Trigonal BaSrAgZn from first principles

BaSrAgZn was built from BaSrPtZn (R3m) by replacing Pt by Ag.

The geometry is from r2SCAN (our DFT code, 500 eV cutoff) under symmetry constraints. Values from the hybrid HSE06 (our DFT code) follow a separate relaxation.

Computing times, on virtual CPUs of a shared AMD EPYC server
Method | k-points | One run
r2SCAN (our DFT code) | 10×10×10 | 2 min on 1 CPU
r2SCAN+D3(BJ)-ATM (our DFT code) | 10×10×10 | 70 s on 1 CPU
HSE06 (our DFT code) | 8×8×8 | 50 s on 8 CPUs
HSE12+SOC (our DFT code) | 8×8×8 | 4.7 min on 16 CPUs
One run is the wall time to compute the 4-atom cell from scratch, at fixed geometry with those k-points, plus any analysis of its bands, orbitals and charges, which differs between methods.

The plasma energy is the unscreened one, from the bands' slopes on the Fermi surface, which was sampled on a fine grid of its own, and not on the k-mesh. It is not the plasmon's energy, which is shifted by transitions between bands. Among metals that have been measured, Drude fits to optical data mostly come within 10% of such values for simple and noble metals. They are up to about 40% lower for transition metals and their compounds, and lower still for strongly correlated ones. The mean over directions is a root mean square. The resistivity is only the part that phonons cause in a perfect, ordered crystal, by the Boltzmann equation with harmonic phonons and no thermal expansion. In tests, half of 74 compounds measured 1.1 to 2 times r2SCAN's value, or 1.2 to 2.1 times PBEsol's, in part from their defects. A quarter measured more, carbides often several times as much, and a few about a third less than was computed. The mean over directions is the inverse of the mean conductivity, and is near a polycrystal's value. HSE06 tends to make a metal's bands too wide and its moments too large, so a GGA is often nearer to measurement.

data_BaSrAgZn
_symmetry_space_group_name_H-M 'R3m'
_symmetry_Int_Tables_number 160
_cell_length_a 4.656
_cell_length_b 4.656
_cell_length_c 24.329
_cell_angle_alpha 90
_cell_angle_beta 90
_cell_angle_gamma 120
loop_
_atom_site_label
_atom_site_fract_x
_atom_site_fract_y
_atom_site_fract_z
Zn1 0 0 0.4222
Sr1 0 0 0.1704
Ba1 0 0 0.9986
Ag1 0 0 0.7564

At 0 K, r2SCAN finds no imaginary vibration in a supercell of 256 atoms.

Formation energy (eV/atom): r2SCAN gives −0.218, HSE06 gives −0.204
Volume per atom (Å³): r2SCAN gives 38.06, HSE06 gives 39.21
Resistivity from phonons at 300 K (mean over directions), in μΩ cm: r2SCAN gives 37.8
Drude plasma energy (mean over directions), in eV: r2SCAN gives 3.64

It has no band gap in r2SCAN. It has none in HSE06 or HSE12+SOC either. Local-orbital LDA in the program SIESTA disagrees on the volume per atom, giving 33.74 Å³.